Relaxed structures: H4NBr

In H4NBr, every H atom was replaced by Li, Ag, Cs or Au. Each began in the structure of H4NBr, and the atoms and the lattice relaxed within its symmetry.

H4NBr (P-43m), relaxed in PBEsol (VASP):
{"group": "P-43m", "cell": {"a": 3.959}, "sites": [["Br", "1b", 0.5, 0.5, 0.5], ["H", "4e", 0.1527, 0.1527, 0.8473], ["N", "1a", 0, 0, 0]]}

H4NBr (P-43m), relaxed in LDA (GPAW):
{"group": "P-43m", "cell": {"a": 3.879}, "sites": [["Br", "1b", 0.5, 0.5, 0.5], ["H", "4e", 0.1565, 0.1565, 0.8435], ["N", "1a", 0, 0, 0]]}

H4NBr (P-43m), relaxed in r2SCAN+rVV10 (VASP):
{"group": "P-43m", "cell": {"a": 3.979}, "sites": [["Br", "1b", 0.5, 0.5, 0.5], ["H", "4e", 0.1501, 0.1501, 0.8499], ["N", "1a", 0, 0, 0]]}

H4NBr (P-43m), relaxed in revPBE (SIESTA):
{"group": "P-43m", "cell": {"a": 4.138}, "sites": [["Br", "1b", 0.5, 0.5, 0.5], ["H", "4e", 0.1474, 0.1474, 0.8526], ["N", "1a", 0, 0, 0]]}

Li4NBr (P-43m), unstable to distortion according to a learned potential, relaxed in revPBE (SIESTA):
{"group": "P-43m", "cell": {"a": 5.126}, "sites": [["Br", "1b", 0.5, 0.5, 0.5], ["Li", "4e", 0.2088, 0.2088, 0.7912], ["N", "1a", 0, 0, 0]]}

Ag4NBr (P-43m), unstable to distortion according to a learned potential, relaxed in revPBE (SIESTA):
{"group": "P-43m", "cell": {"a": 5.439}, "sites": [["Ag", "4e", 0.22, 0.22, 0.78], ["Br", "1b", 0.5, 0.5, 0.5], ["N", "1a", 0, 0, 0]]}

Cs4NBr (P-43m), relaxed in revPBE (SIESTA):
{"group": "P-43m", "cell": {"a": 7.509}, "sites": [["Br", "1b", 0.5, 0.5, 0.5], ["Cs", "4e", 0.2118, 0.2118, 0.7882], ["N", "1a", 0, 0, 0]]}

Au4NBr (P-43m), relaxed in LDA (GPAW):
{"group": "P-43m", "cell": {"a": 5.082}, "sites": [["Au", "4e", 0.2253, 0.2253, 0.7747], ["Br", "1b", 0.5, 0.5, 0.5], ["N", "1a", 0, 0, 0]]}

Au4NBr (P-43m), relaxed in r2SCAN+rVV10 (VASP):
{"group": "P-43m", "cell": {"a": 5.125}, "sites": [["Au", "4e", 0.2248, 0.2248, 0.7752], ["Br", "1b", 0.5, 0.5, 0.5], ["N", "1a", 0, 0, 0]]}

Au4NBr (P-43m), relaxed in revPBE (SIESTA):
{"group": "P-43m", "cell": {"a": 5.301}, "sites": [["Au", "4e", 0.2209, 0.2209, 0.7791], ["Br", "1b", 0.5, 0.5, 0.5], ["N", "1a", 0, 0, 0]]}
